Relaxed structures: Sr2MgH6

The outermost plane of H on both faces of a (10-10) film of Sr2MgH6 was replaced by Cl, Br or I. The film has 18 atoms in its cell. They relaxed, at the in-plane lattice that an earlier step gave it.

A (10-10) film of Sr2MgH6, about 9 Å thick (on the ordered crystal's own axes), relaxed in PBEsol (VASP):
18
Lattice="5.412 0 0 0 4.1485 0 0 0 21.0388" pbc="T T F"
H 2.706 3.179 6.488
Sr 0 3.026 6.906
H 1.102 0.991 7.462
H 4.31 0.991 7.462
Mg 2.706 0.195 8.043
H 1.282 3.189 9.007
H 4.13 3.189 9.007
H 2.706 1.005 9.822
Sr 0 1.065 9.827
H 0 3.143 11.217
Sr 2.706 3.084 11.212
H 1.424 0.96 12.031
H 3.988 0.96 12.031
Mg 0 3.953 12.996
H 1.604 3.158 13.577
H 3.808 3.158 13.577
Sr 2.706 1.123 14.133
H 0 0.97 14.551

A (10-10) film of Sr2MgH6, about 9 Å thick (on the ordered crystal's own axes), with Cl for the outermost H, relaxed in PBEsol (VASP):
18
Lattice="5.412 0 0 0 4.1485 0 0 0 21.0621" pbc="T T F"
Cl 2.706 3.181 5.835
Sr 0 3.019 6.839
H 1.103 1.004 7.527
H 4.309 1.004 7.527
Mg 2.706 0.251 8.11
H 1.324 3.186 8.997
H 4.088 3.186 8.997
Sr 0 1.065 9.815
H 2.706 1.012 9.886
H 0 3.137 11.176
Sr 2.706 3.083 11.247
H 1.382 0.963 12.065
H 4.03 0.963 12.065
Mg 0 3.897 12.952
H 1.603 3.144 13.535
H 3.809 3.144 13.535
Sr 2.706 1.13 14.223
Cl 0 0.967 15.227

A (10-10) film of Sr2MgH6, about 9 Å thick (on the ordered crystal's own axes), with Br for the outermost H, relaxed in PBEsol (VASP):
18
Lattice="5.412 0 0 0 4.1485 0 0 0 21.0621" pbc="T T F"
Br 2.706 3.201 5.582
Sr 0 3.014 6.828
H 1.106 1.003 7.529
H 4.306 1.003 7.529
Mg 2.706 0.263 8.118
H 1.333 3.185 8.995
H 4.079 3.185 8.995
Sr 0 1.065 9.814
H 2.706 1.013 9.894
H 0 3.136 11.168
Sr 2.706 3.083 11.248
H 1.373 0.964 12.067
H 4.039 0.964 12.067
Mg 0 3.886 12.944
H 1.6 3.145 13.533
H 3.812 3.145 13.533
Sr 2.706 1.134 14.234
Br 0 0.948 15.48

A (10-10) film of Sr2MgH6, about 9 Å thick (on the ordered crystal's own axes), with I for the outermost H, relaxed in PBEsol (VASP):
18
Lattice="5.412 0 0 0 4.1485 0 0 0 21.0621" pbc="T T F"
I 2.706 3.253 5.211
Sr 0 3.007 6.814
H 1.11 1.001 7.525
H 4.302 1.001 7.525
Mg 2.706 0.272 8.126
H 1.341 3.184 8.995
H 4.071 3.184 8.995
Sr 0 1.065 9.813
H 2.706 1.014 9.901
H 0 3.135 11.161
Sr 2.706 3.083 11.249
H 1.365 0.964 12.068
H 4.047 0.964 12.068
Mg 0 3.876 12.936
H 1.596 3.148 13.537
H 3.816 3.148 13.537
Sr 2.706 1.142 14.248
I 0 0.896 15.851
